Relaxed structures: B3V3N8

In B3V3N8, every V atom was replaced by As or Ta. Each began in the structure of B3V3N8, and the atoms and the lattice relaxed within its symmetry.

B3As3N8 (Pm), held on the lattice of B3V3N8, relaxed in PBE (VASP):
{"group": "Pm", "cell": {"a": 7.004, "b": 2.787, "c": 7.856, "beta": 116.06}, "sites": [["As", "1a", 0.2809, 0, 0.8731], ["As", "1a", 0.639, 0, 0.8195], ["As", "1b", 0.8299, 0.5, 0.5497], ["B", "1a", 0.1041, 0, 0.2887], ["B", "1b", 0.3902, 0.5, 0.255], ["B", "1b", 0.756, 0.5, 0.1822], ["N", "1a", 0.0008, 0, 0.6357], ["N", "1a", 0.3141, 0, 0.2959], ["N", "1a", 0.3631, 0, 0.6875], ["N", "1a", 0.6685, 0, 0.0612], ["N", "1b", 0.2592, 0.5, 0.0073], ["N", "1b", 0.6375, 0.5, 0.3127], ["N", "1b", 0.7603, 0.5, 0.7568], ["N", "1b", 0.9967, 0.5, 0.2747]]}
